Relaxed structures: Cd2HgO3

One point defect at a time was put into Cd2HgO3: Cd vacancy; Hg vacancy; Cd interstitial. The perfect cell has 30 atoms. Its lattice was held, and the atoms relaxed.

Cd2HgO3 (Cm), relaxed in r2SCAN:
{"group": "Cm", "cell": {"a": 6.263, "b": 10.88, "c": 3.618, "beta": 125.29}, "sites": [["Cd", "4b", 0.4938, 0.1671, 0.9937], ["Hg", "2a", 0.0011, 0, 0.0015], ["O", "2a", 0.2321, 0.5, 0.2322], ["O", "4b", 0.2513, 0.1714, 0.2512]]}

Cd2HgO3 (Cm), relaxed in PBEsol:
{"group": "Cm", "cell": {"a": 6.24, "b": 10.833, "c": 3.603, "beta": 125.27}, "sites": [["Cd", "4b", 0.4938, 0.1671, 0.9937], ["Hg", "2a", 0.001, 0, 0.0014], ["O", "2a", 0.2324, 0.5, 0.2326], ["O", "4b", 0.2512, 0.1713, 0.2511]]}

A neutral Cd vacancy in Cd2HgO3 (Cm), 30-atom cell, spin-polarized, relaxed in r2SCAN:
29
Lattice="5.4271 -5.44 2.5561 -5.4271 -5.44 -2.5561 7.2362 0 -5.1122" pbc="T T T"
Hg 1.818 -5.29 -6.976
Cd 3.637 -3.281 -5.181
Cd 3.59 -7.217 -4.984
O 7.161 -5.363 -4.276
O 7.548 -8.739 -4.209
O 3.67 -5.222 -4.046
O 3.161 -9.019 -3.881
O 7.117 -1.815 -3.77
O 3.653 -1.685 -3.749
O -0.066 -6.234 -3.124
Hg 1.893 -5.505 -2.993
Hg 6.04 -5.902 -2.696
Hg 9.505 -4.923 -2.5
Cd 1.864 -1.833 -2.509
Cd 1.592 -9.256 -2.433
Hg -1.994 -5.383 -2.436
Cd 5.331 -1.997 -2.443
O 1.906 -7.305 -1.465
O 1.793 -3.71 -1.407
O -2.067 -7.476 -1.324
O 5.357 -3.836 -1.305
O -1.786 -3.502 -1.337
O 1.697 -0.112 -1.159
O 5.462 -6.972 -1.104
Cd -0.06 -7.096 -0.523
Cd 3.581 -7.232 -0.135
Cd 3.553 -3.791 -0.097
Cd 0.05 -3.435 -0.13
O 3.635 -5.563 1.254

A neutral Cd vacancy in Cd2HgO3 (Cm), 30-atom cell, spin-polarized, relaxed in PBEsol:
29
Lattice="5.4048 -5.4163 2.5472 -5.4048 -5.4163 -2.5472 7.2064 0 -5.0945" pbc="T T T"
Hg 1.805 -5.287 -7.012
Cd 3.627 -3.346 -5.14
Cd 3.569 -7.182 -5.026
O 7.449 -8.729 -4.09
O 7.2 -5.327 -4.145
O 3.735 -5.254 -3.99
O 3.122 -8.948 -3.882
O 7.103 -1.844 -3.829
O 3.617 -1.682 -3.774
O -0.011 -6.169 -3.279
Hg 1.941 -5.458 -2.893
Hg 5.93 -5.815 -2.63
Hg -1.878 -5.388 -2.609
Hg 9.393 -4.936 -2.491
Cd 5.328 -2.033 -2.51
Cd 1.841 -1.776 -2.514
Cd 1.554 -9.111 -2.434
O 1.847 -7.226 -1.379
O 1.82 -3.652 -1.401
O -2.004 -7.409 -1.314
O 5.323 -3.833 -1.327
O -1.804 -3.559 -1.341
O 1.679 -0.038 -1.17
O 5.398 -7.002 -1.082
Cd -0.076 -7.071 -0.385
Cd 0.039 -3.487 -0.176
Cd 3.538 -7.217 -0.079
Cd 3.568 -3.749 -0.07
O 3.625 -5.522 1.278

A neutral Hg vacancy in Cd2HgO3 (Cm), 30-atom cell, spin-polarized, relaxed in r2SCAN:
29
Lattice="5.4271 -5.44 2.5561 -5.4271 -5.44 -2.5561 7.2362 0 -5.1122" pbc="T T T"
Cd 3.632 -7.225 -5.135
Cd 3.632 -3.655 -5.135
O -0.02 -5.44 -3.856
O 3.637 -5.44 -3.867
O 7.26 -5.44 -3.913
O 3.635 -9.017 -3.835
O 3.635 -1.863 -3.835
O 7.251 -8.835 -3.675
O 7.251 -2.045 -3.675
Cd 5.437 -9.109 -2.59
Cd 1.782 -9.047 -2.646
Hg -2.001 -5.44 -2.596
Cd 1.782 -1.833 -2.646
Cd 5.437 -1.771 -2.59
Hg 1.795 -5.44 -2.51
Hg 5.501 -5.44 -2.545
Hg 9.17 -5.44 -2.534
O -1.783 -7.257 -1.258
O 1.81 -7.331 -1.296
O 5.381 -7.314 -1.292
O -1.783 -3.623 -1.258
O 5.381 -3.566 -1.292
O 1.81 -3.549 -1.296
Cd 0.024 -7.275 -0.02
Cd 3.614 -7.293 -0.01
Cd 0.024 -3.605 -0.02
Cd 3.614 -3.587 -0.01
O 3.412 -5.44 1.025
O 7.365 -5.44 1.001

A neutral Hg vacancy in Cd2HgO3 (Cm), 30-atom cell, spin-polarized, relaxed in PBEsol:
29
Lattice="5.4048 -5.4163 2.5472 -5.4048 -5.4163 -2.5472 7.2064 0 -5.0945" pbc="T T T"
Cd 3.611 -7.196 -5.122
Cd 3.611 -3.637 -5.122
O 3.625 -5.416 -3.855
O 7.222 -5.416 -3.904
O 3.627 -8.981 -3.819
O -0.012 -5.416 -3.842
O 3.627 -1.852 -3.819
O 7.221 -8.797 -3.662
O 7.221 -2.035 -3.662
Cd 5.424 -9.068 -2.58
Cd 1.78 -9.016 -2.636
Hg -1.976 -5.416 -2.588
Cd 1.78 -1.816 -2.636
Cd 5.424 -1.765 -2.58
Hg 1.795 -5.416 -2.506
Hg 5.482 -5.416 -2.539
Hg 9.108 -5.416 -2.527
O 1.798 -7.299 -1.296
O 5.358 -7.276 -1.28
O -1.777 -7.227 -1.257
O -1.777 -3.606 -1.257
O 5.358 -3.557 -1.28
O 1.798 -3.534 -1.296
Cd 0.023 -7.251 -0.015
Cd 3.594 -7.256 -0.009
Cd 0.023 -3.581 -0.015
Cd 3.594 -3.577 -0.009
O 3.378 -5.416 1.022
O 7.342 -5.416 1.005

A neutral Cd interstitial in Cd2HgO3 (Cm), 30-atom cell, relaxed in r2SCAN:
31
Lattice="5.4271 -5.44 2.5561 -5.4271 -5.44 -2.5561 7.2362 0 -5.1122" pbc="T T T"
Cd 3.765 -7.352 -5.256
Cd 3.636 -3.89 -5.294
Cd 7.295 -3.496 -4.696
O -0.986 -5.467 -4.264
O 3.51 -9.152 -4.128
O 3.877 -5.614 -3.955
O 7.217 -9.068 -3.888
O 7.218 -5.491 -3.888
O 3.502 -2.236 -3.86
O 7.158 -1.636 -3.565
Cd -2.628 -6.291 -3.04
Cd 5.31 -9.276 -2.851
Hg 2.094 -5.626 -2.835
Cd 1.586 -2.265 -2.79
Cd 1.873 -9.188 -2.675
Hg 12.506 -5.5 -2.627
Cd 5.253 -1.862 -2.523
Hg 8.922 -5.79 -2.369
Hg 5.554 -5.556 -2.334
Hg -0.229 -4.86 -2.077
O 5.259 -7.581 -1.469
O -1.659 -7.251 -1.352
O 1.874 -7.513 -1.32
O 5.384 -3.627 -1.289
O -1.673 -3.573 -1.135
O 1.862 -2.958 -0.755
Cd 0.125 -7.249 -0.057
Cd 3.598 -7.353 -0.038
Cd 3.692 -3.799 0.083
O 6.668 -5.646 0.731
O 3.413 -5.592 1.211

A neutral Cd interstitial in Cd2HgO3 (Cm), 30-atom cell, relaxed in PBEsol:
31
Lattice="5.4048 -5.4163 2.5472 -5.4048 -5.4163 -2.5472 7.2064 0 -5.0945" pbc="T T T"
Cd 3.607 -3.87 -5.283
Cd 3.746 -7.319 -5.228
Cd 7.264 -3.476 -4.686
O -0.931 -5.458 -4.223
O 3.494 -9.105 -4.087
O 7.185 -9.019 -3.896
O 3.857 -5.577 -3.941
O 7.188 -5.46 -3.867
O 3.487 -2.221 -3.851
O 7.132 -1.628 -3.556
Cd -2.61 -6.283 -3.045
Cd 5.304 -9.25 -2.843
Hg 2.083 -5.588 -2.816
Cd 1.576 -2.275 -2.795
Cd 1.851 -9.129 -2.659
Cd 5.235 -1.874 -2.523
Hg 8.885 -5.748 -2.35
Hg 5.531 -5.544 -2.325
Hg -0.248 -4.837 -2.056
O 5.227 -7.558 -1.466
O -1.664 -7.232 -1.35
O 1.857 -7.445 -1.326
O 5.357 -3.622 -1.281
O -1.678 -3.54 -1.124
O 1.854 -2.971 -0.771
Cd 0.113 -7.198 -0.062
Cd 3.577 -7.313 -0.038
Cd 3.671 -3.799 0.084
O 6.657 -5.625 0.711
O 3.408 -5.571 1.228
Hg 5.278 -5.482 2.471
